Relaxed structures: Mg3MoN4

Films of Mg3MoN4 were cut with (001), (100) or (110) faces. Each has the bulk's composition, and bare surfaces. Indices refer to the conventional cell of the ordered crystal (C2/m). The in-plane lattice was held at the bulk's, and all atoms relaxed.

Mg3MoN4 (C2/m), relaxed in PBEsol:
{"group": "C2/m", "cell": {"a": 8.988, "b": 7.129, "c": 6.039, "beta": 90.31}, "sites": [["Mg", "4i", 0.1145, 0, 0.324], ["Mg", "8j", 0.119, 0.2668, 0.8321], ["Mo", "4i", 0.1654, 0.5, 0.3311], ["N", "4i", 0.1257, 0, 0.6804], ["N", "4i", 0.1396, 0.5, 0.6344], ["N", "8j", 0.1239, 0.2747, 0.1801]]}

Mg3MoN4 (C2/m), relaxed in r2SCAN+D3(BJ):
{"group": "C2/m", "cell": {"a": 8.965, "b": 7.096, "c": 6.018, "beta": 90.28}, "sites": [["Mg", "4i", 0.1143, 0, 0.3242], ["Mg", "8j", 0.1189, 0.2663, 0.8325], ["Mo", "4i", 0.1651, 0.5, 0.3314], ["N", "4i", 0.1257, 0, 0.6802], ["N", "4i", 0.1398, 0.5, 0.6356], ["N", "8j", 0.1236, 0.2741, 0.1798]]}

The (001) surface of Mg3MoN4 (C2/m), 12.1 Å film, relaxed in HSE06:
32
Lattice="5.7931 -0.0625 0 -1.3802 5.6266 0 0 0 23.049" pbc="T T F"
N 2.114 0.842 6.638
N 4.074 3.314 6.638
Mg 0.43 2.064 6.729
Mg 2.501 4.676 6.729
N 4.94 0.614 7.436
Mg -0.527 4.95 7.43
Mo 3.452 1.794 7.473
N 1.15 3.62 7.741
N 3.256 1.95 9.306
Mg 4.964 0.595 9.592
Mo 0.957 3.773 9.571
N -0.496 4.926 9.65
N 0.328 2.264 10.449
N 2.283 4.729 10.449
Mg 2.01 0.866 10.497
Mg 4.027 3.409 10.497
N 2.076 0.877 12.6
Mg 0.332 2.197 12.552
N 4.032 3.343 12.6
Mg 2.349 4.74 12.552
N 4.856 0.681 13.399
Mo 3.403 1.833 13.478
Mg -0.604 5.011 13.456
N 1.104 3.657 13.743
N 3.21 1.987 15.308
Mg 4.887 0.656 15.619
Mo 0.908 3.812 15.576
N -0.58 4.992 15.613
Mg 1.858 0.931 16.32
Mg 3.93 3.543 16.32
N 0.286 2.293 16.411
N 2.246 4.764 16.411

The (001) surface of Mg3MoN4 (C2/m), 12.1 Å film, relaxed in PBEsol:
32
Lattice="5.7356 0.0006 0 -1.3057 5.585 0 0 0 23.049" pbc="T T F"
N 2.074 0.854 6.588
N 4.071 3.372 6.588
Mg 0.37 2.095 6.657
Mg 2.474 4.748 6.657
N 4.862 0.694 7.435
Mg -0.485 4.934 7.414
Mo 3.372 1.875 7.458
N 1.214 3.587 7.689
N 3.177 2.03 9.31
Mo 1.03 3.732 9.541
Mg 4.904 0.66 9.573
N -0.435 4.895 9.604
N 0.323 2.248 10.445
N 2.315 4.759 10.445
Mg 2.002 0.852 10.498
Mg 4.056 3.442 10.498
N 2.063 0.868 12.604
Mg 0.322 2.185 12.551
N 4.055 3.379 12.604
Mg 2.376 4.775 12.551
N 4.813 0.732 13.445
Mo 3.347 1.895 13.508
Mg -0.526 4.967 13.476
N 1.201 3.597 13.739
N 3.164 2.04 15.359
Mg 4.863 0.693 15.635
Mo 1.006 3.752 15.591
N -0.484 4.933 15.614
Mg 1.904 0.879 16.392
Mg 4.008 3.532 16.392
N 0.307 2.255 16.461
N 2.304 4.773 16.461

The (001) surface of Mg3MoN4 (C2/m), 12.1 Å film, relaxed in r2SCAN:
32
Lattice="5.7691 -0.0308 0 -1.344 5.6105 0 0 0 23.049" pbc="T T F"
N 2.089 0.846 6.602
N 4.077 3.353 6.602
Mg 0.393 2.083 6.678
Mg 2.486 4.722 6.678
N 4.903 0.656 7.431
Mg -0.508 4.948 7.415
Mo 3.409 1.841 7.46
N 1.184 3.606 7.702
N 3.218 1.992 9.31
Mg 4.937 0.629 9.576
Mo 0.996 3.754 9.551
N -0.468 4.916 9.62
N 0.323 2.254 10.447
N 2.304 4.752 10.447
Mg 2.006 0.857 10.497
Mg 4.048 3.431 10.497
N 2.068 0.869 12.602
Mg 0.325 2.19 12.552
N 4.05 3.368 12.602
Mg 2.367 4.765 12.552
N 4.841 0.706 13.429
Mo 3.376 1.867 13.498
Mg -0.564 4.992 13.473
N 1.154 3.629 13.739
N 3.189 2.016 15.347
Mg 4.881 0.674 15.633
Mo 0.964 3.78 15.589
N -0.53 4.965 15.618
Mg 1.886 0.899 16.371
N 0.296 2.269 16.447
Mg 3.979 3.538 16.371
N 2.284 4.775 16.447

The (001) surface of Mg3MoN4 (C2/m), 12.1 Å film, relaxed in r2SCAN+D3(BJ):
32
Lattice="5.7171 -0.005 0 -1.307 5.5657 0 0 0 23.049" pbc="T T F"
N 2.062 0.847 6.588
N 4.055 3.36 6.588
Mg 0.361 2.089 6.654
Mg 2.458 4.733 6.654
N 4.843 0.688 7.445
Mg -0.491 4.919 7.425
Mo 3.353 1.87 7.464
N 1.206 3.573 7.693
N 3.165 2.019 9.318
Mo 1.025 3.716 9.544
Mg 4.887 0.653 9.575
N -0.439 4.877 9.607
Mg 1.992 0.846 10.503
N 0.319 2.235 10.45
Mg 4.04 3.428 10.503
N 2.306 4.741 10.45
Mg 0.318 2.174 12.546
Mg 2.366 4.756 12.546
N 2.052 0.861 12.599
N 4.039 3.367 12.599
N 4.797 0.725 13.442
Mo 3.333 1.886 13.505
Mg -0.529 4.949 13.474
N 1.193 3.583 13.731
N 3.153 2.029 15.356
Mg 4.849 0.683 15.624
Mo 1.005 3.732 15.585
N -0.485 4.914 15.604
Mg 1.9 0.869 16.395
Mg 3.997 3.513 16.395
N 0.304 2.242 16.461
N 2.296 4.755 16.461

The (100) surface of Mg3MoN4 (C2/m), 9.0 Å film, relaxed in HSE06:
32
Lattice="5.9937 0 0 0 7.1016 0 0 0 19.9311" pbc="T T F"
Mg 4.062 0 6.526
N 4.915 1.968 6.497
N 4.915 5.134 6.497
N 1.925 0 6.604
Mg 0.995 1.888 6.588
N 2.222 3.551 6.579
Mg 0.995 5.213 6.588
Mo 4.039 3.551 6.899
Mo 2.001 0 8.448
N 3.824 0 8.689
N 1.097 1.605 8.829
N 4.087 3.551 8.807
N 1.097 5.497 8.829
Mg 4.985 1.677 8.919
Mg 1.989 3.551 8.942
Mg 4.985 5.425 8.919
Mg 1.057 1.677 11.013
Mg 4.054 3.551 10.989
Mg 1.057 5.425 11.013
N 4.946 1.605 11.103
N 1.956 3.551 11.124
N 4.946 5.497 11.103
N 2.219 0 11.242
Mo 4.041 0 11.483
Mo 2.004 3.551 13.032
N 4.118 0 13.328
Mg 5.048 1.888 13.343
Mg 5.048 5.213 13.343
Mg 1.981 0 13.406
N 1.127 1.968 13.434
N 3.821 3.551 13.352
N 1.127 5.134 13.434

The (100) surface of Mg3MoN4 (C2/m), 9.0 Å film, relaxed in PBEsol:
32
Lattice="6.0393 0 0 0 7.1291 0 0 0 19.9311" pbc="T T F"
N 4.964 1.964 6.536
N 4.964 5.165 6.536
N 1.958 0 6.626
Mg 4.093 0 6.558
Mg 1.011 1.886 6.615
N 2.24 3.565 6.607
Mg 1.011 5.243 6.615
Mo 4.075 3.565 6.924
Mo 2.023 0 8.491
N 3.865 0 8.733
N 1.104 1.619 8.839
N 4.115 3.565 8.831
N 1.104 5.51 8.839
Mg 5.033 1.686 8.914
Mg 2.004 3.565 8.937
Mg 5.033 5.443 8.914
Mg 1.056 1.686 11.017
Mg 4.085 3.565 10.994
Mg 1.056 5.443 11.017
N 4.985 1.619 11.092
N 1.974 3.565 11.1
N 4.985 5.51 11.092
N 2.224 0 11.198
Mo 4.066 0 11.44
Mo 2.014 3.565 13.007
N 4.13 0 13.305
Mg 5.078 1.886 13.316
N 3.848 3.565 13.324
Mg 5.078 5.243 13.316
Mg 1.996 0 13.373
N 1.125 1.964 13.395
N 1.125 5.165 13.395

The (100) surface of Mg3MoN4 (C2/m), 9.0 Å film, relaxed in r2SCAN:
32
Lattice="6.0267 0 0 0 7.1214 0 0 0 19.9311" pbc="T T F"
Mg 4.084 0 6.538
N 4.952 1.962 6.515
N 4.952 5.16 6.515
N 1.947 0 6.609
Mg 1.005 1.887 6.598
N 2.228 3.561 6.592
Mg 1.005 5.234 6.598
Mo 4.063 3.561 6.905
Mo 2.017 0 8.47
N 3.857 0 8.708
N 1.1 1.618 8.834
N 4.106 3.561 8.819
N 1.1 5.503 8.834
Mg 5.019 1.685 8.915
Mg 2.001 3.561 8.937
Mg 5.019 5.436 8.915
Mg 1.057 1.685 11.017
Mg 4.075 3.561 10.994
Mg 1.057 5.436 11.017
N 4.976 1.618 11.097
N 1.97 3.561 11.112
N 4.976 5.503 11.097
N 2.219 0 11.223
Mo 4.059 0 11.461
Mo 2.013 3.561 13.026
N 4.13 0 13.322
Mg 5.072 1.887 13.333
N 3.848 3.561 13.339
Mg 5.072 5.234 13.333
Mg 1.992 0 13.393
N 1.124 1.962 13.416
N 1.124 5.16 13.416

The (100) surface of Mg3MoN4 (C2/m), 9.0 Å film, relaxed in r2SCAN+D3(BJ):
32
Lattice="6.0176 0 0 0 7.0973 0 0 0 19.9311" pbc="T T F"
N 4.948 1.951 6.528
N 4.948 5.146 6.528
N 1.95 0 6.626
Mg 4.079 0 6.553
Mg 1.005 1.879 6.612
N 2.225 3.549 6.6
Mg 1.005 5.219 6.612
Mo 4.058 3.549 6.914
Mo 2.017 0 8.487
N 3.857 0 8.725
N 1.097 1.617 8.84
N 4.098 3.549 8.825
N 1.097 5.48 8.84
Mg 5.016 1.682 8.918
Mg 1.998 3.549 8.942
Mg 5.016 5.415 8.918
Mg 1.051 1.682 11.013
Mg 4.068 3.549 10.989
Mg 1.051 5.415 11.013
N 4.97 1.617 11.092
N 1.969 3.549 11.107
N 4.97 5.48 11.092
N 2.21 0 11.206
Mo 4.05 0 11.444
Mo 2.009 3.549 13.017
N 4.117 0 13.305
Mg 5.062 1.879 13.319
N 3.842 3.549 13.331
Mg 5.062 5.219 13.319
Mg 1.988 0 13.378
N 1.119 1.951 13.403
N 1.119 5.146 13.403

The (110) surface of Mg3MoN4 (C2/m), 11.2 Å film, relaxed in HSE06:
32
Lattice="5.9937 -0.0168 0 -0.0406 5.7928 0 0 0 22.8924" pbc="T T F"
N 1.868 4.952 6.558
N 1.076 2.184 6.79
Mg 3.833 5.176 6.797
Mg 5.148 2.187 6.984
Mo 1.926 3.519 7.625
N 3.853 3.394 7.738
Mg 1.072 0.422 7.926
N 4.932 0.483 8.061
N 1.044 4.146 9.206
Mg 4.978 4.124 9.302
N 2.238 1.239 9.471
Mo 4.022 1.062 9.635
N 4.888 2.373 10.614
Mg 1.003 2.479 10.552
N 4.084 5.367 10.743
Mg 1.907 5.264 10.772
N 1.885 3.563 12.149
Mg 4.062 3.667 12.12
Mg 5.006 0.659 12.34
N 1.121 0.764 12.278
Mo 1.988 2.076 13.258
N 3.771 1.899 13.422
Mg 0.991 4.806 13.59
N 4.925 4.785 13.686
N 1.078 2.654 14.832
Mg 4.938 2.715 14.966
N 2.116 5.537 15.154
Mo 4.043 5.412 15.267
Mg 0.861 0.95 15.908
N 4.934 0.953 16.102
Mg 2.136 3.754 16.095
N 4.101 3.978 16.334

The (110) surface of Mg3MoN4 (C2/m), 11.2 Å film, relaxed in PBEsol:
32
Lattice="6.0393 0.0001 0 -0.0247 5.7356 0 0 0 22.8924" pbc="T T F"
N 1.937 4.799 6.566
N 1.104 2.053 6.795
Mg 3.889 5.028 6.815
Mg 5.219 2.086 6.976
Mo 1.969 3.373 7.669
N 3.909 3.243 7.803
Mg 1.092 0.308 7.947
N 4.993 0.387 8.072
N 1.064 4.08 9.217
Mg 5.041 4.086 9.313
N 2.248 1.233 9.446
Mo 4.053 1.067 9.608
Mg 1.013 2.425 10.589
N 4.939 2.353 10.641
N 4.113 5.318 10.744
Mg 1.948 5.211 10.769
N 1.927 3.541 12.149
Mg 4.091 3.648 12.123
Mg 5.051 0.698 12.303
N 1.125 0.77 12.252
Mo 2.011 2.056 13.284
N 3.816 1.89 13.447
Mg 0.999 4.773 13.579
N 4.975 4.779 13.675
N 1.072 2.736 14.821
Mg 4.972 2.815 14.945
N 2.13 5.616 15.089
Mo 4.07 5.486 15.223
Mg 0.845 1.037 15.916
N 4.96 1.07 16.098
Mg 2.151 3.831 16.077
N 4.103 4.059 16.326

The (110) surface of Mg3MoN4 (C2/m), 11.2 Å film, relaxed in r2SCAN:
32
Lattice="6.0267 -0.0068 0 -0.0312 5.769 0 0 0 22.8924" pbc="T T F"
N 1.917 4.892 6.564
N 1.079 2.126 6.791
Mg 3.879 5.091 6.794
Mg 5.182 2.126 6.967
Mo 1.949 3.452 7.646
N 3.892 3.316 7.767
Mg 1.084 0.372 7.934
N 4.97 0.427 8.055
N 1.056 4.123 9.217
Mg 5.021 4.11 9.303
N 2.24 1.24 9.46
Mo 4.042 1.067 9.616
N 4.927 2.367 10.625
Mg 1.011 2.459 10.576
N 4.105 5.344 10.742
Mg 1.934 5.246 10.774
Mg 4.083 3.658 12.118
N 1.912 3.56 12.151
Mg 5.037 0.676 12.317
N 1.121 0.767 12.268
Mo 2.006 2.068 13.277
N 3.808 1.895 13.432
Mg 0.996 4.793 13.589
N 4.961 4.781 13.676
N 1.078 2.707 14.837
Mg 4.964 2.763 14.959
N 2.124 5.588 15.125
Mo 4.068 5.451 15.247
Mg 0.866 1.009 15.926
N 4.969 1.008 16.101
Mg 2.138 3.812 16.098
N 4.1 4.011 16.328

The (110) surface of Mg3MoN4 (C2/m), 11.2 Å film, relaxed in r2SCAN+D3(BJ):
32
Lattice="6.0176 0.0012 0 -0.0235 5.7175 0 0 0 22.8924" pbc="T T F"
N 1.935 4.81 6.579
N 1.089 2.064 6.799
Mg 3.889 5.01 6.811
Mg 5.188 2.075 6.97
Mo 1.957 3.379 7.669
N 3.901 3.242 7.8
Mg 1.085 0.326 7.959
N 4.97 0.392 8.07
N 1.062 4.078 9.226
Mg 5.025 4.076 9.314
N 2.233 1.233 9.459
Mo 4.035 1.067 9.612
Mg 1.01 2.429 10.594
N 4.926 2.351 10.637
N 4.1 5.3 10.743
Mg 1.941 5.198 10.776
N 1.92 3.532 12.149
Mg 4.078 3.634 12.116
Mg 5.033 0.686 12.299
N 1.117 0.764 12.255
Mo 2.008 2.047 13.281
N 3.81 1.881 13.433
Mg 0.995 4.756 13.579
N 4.958 4.754 13.667
N 1.073 2.723 14.822
Mg 4.958 2.788 14.933
N 2.118 5.59 15.093
Mo 4.062 5.453 15.224
Mg 0.855 1.039 15.922
N 4.954 1.051 16.094
Mg 2.131 3.822 16.081
N 4.084 4.022 16.314
